Relaxed structures: KAgSiO3

Films of KAgSiO3 with (001) faces were cut to different thicknesses. Each has the bulk's composition, and bare surfaces. Indices refer to the conventional cell of the ordered crystal (C2/c). The in-plane lattice was held at the bulk's, and all atoms relaxed.

The (001) surface of KAgSiO3 (C2/c), 5.0 Å film, relaxed in PBEsol:
12
Lattice="6.1278 0 0 -3.0639 5.4881 0 0 0 17.1864" pbc="T T F"
K 0.225 2.848 6.764
O 1.758 4.806 7.13
Ag 3.853 1.129 7.483
O 1.183 0.447 7.636
O 3.856 3.205 7.663
Si 3.171 4.631 7.881
Si 1.148 0.857 9.306
O 0.462 2.284 9.523
O 3.136 5.041 9.551
Ag 0.466 4.36 9.703
O 2.561 0.682 10.057
K 4.094 2.64 10.423

The (001) surface of KAgSiO3 (C2/c), 7.5 Å film, relaxed in PBEsol:
18
Lattice="6.1278 0 0 -3.0639 5.4881 0 0 0 19.6963" pbc="T T F"
O 5.307 0.179 6.593
K 0.138 2.685 6.81
Ag 3.408 0.477 7.325
O 3.806 3.478 7.356
Si 3.304 4.959 7.591
O 1.463 0.564 8.054
O 2.679 5.205 9.189
Si 0.784 0.733 9.848
O 0.784 2.319 9.848
K 3.848 2.588 9.848
Ag 0.784 4.524 9.848
O -1.111 5.205 10.507
O 0.106 0.564 11.642
Si -1.736 4.959 12.106
O 3.89 3.478 12.34
Ag 4.288 0.477 12.371
K 1.431 2.685 12.887
O 2.389 0.179 13.104

The (001) surface of KAgSiO3 (C2/c), 10.0 Å film, relaxed in PBEsol:
24
Lattice="6.1278 0 0 -3.0639 5.4881 0 0 0 22.2062" pbc="T T F"
K 2.697 3.807 5.877
O 1.057 0.559 6.38
O 0.285 4.651 6.761
Ag 5.334 1.301 6.893
Si 2.426 0.426 7.239
O 3.344 1.786 7.297
Ag 0.504 3.319 8.297
O 1.997 0.104 8.872
K 3.961 2.114 9.933
O 0.547 2.13 9.97
Si 1.082 0.633 10.091
O 3.01 5.008 10.644
O 1.936 0.48 11.563
Si -2.264 4.855 12.115
O -1.729 3.358 12.237
K 0.985 3.374 12.273
O 2.949 5.384 13.334
Ag 4.442 2.169 13.909
O 1.602 3.702 14.909
Si 2.52 5.063 14.967
Ag -0.388 4.187 15.313
O 4.661 0.837 15.445
O -2.239 4.929 15.827
K 2.249 1.681 16.329
